Relaxed structures: BaAgP

In BaAgP, every Ag atom was replaced by Cu or Pd. Each began in the structure of BaAgP, and the atoms and the lattice relaxed within its symmetry.

BaAgP (P63/mmc), relaxed in LDA (ABINIT):
{"group": "P6_3/mmc", "cell": {"a": 4.379, "c": 8.815}, "sites": [["Ag", "2c", "1/3", "2/3", 0.25], ["Ba", "2a", 0, 0, 0], ["P", "2d", "1/3", "2/3", 0.75]]}

BaCuP (P63/mmc), relaxed in r2SCAN (VASP):
{"group": "P6_3/mmc", "cell": {"a": 4.194, "c": 9.19}, "sites": [["Ba", "2a", 0, 0, 0], ["Cu", "2c", "1/3", "2/3", 0.25], ["P", "2d", "1/3", "2/3", 0.75]]}

BaCuP (P63/mmc), relaxed in LDA (ABINIT):
{"group": "P6_3/mmc", "cell": {"a": 4.064, "c": 9.153}, "sites": [["Ba", "2a", 0, 0, 0], ["Cu", "2c", "1/3", "2/3", 0.25], ["P", "2d", "1/3", "2/3", 0.75]]}

BaPdP (P63/mmc), relaxed in LDA (ABINIT):
{"group": "P6_3/mmc", "cell": {"a": 4.126, "c": 9.355}, "sites": [["Ba", "2a", 0, 0, 0], ["P", "2d", "1/3", "2/3", 0.75], ["Pd", "2c", "1/3", "2/3", 0.25]]}
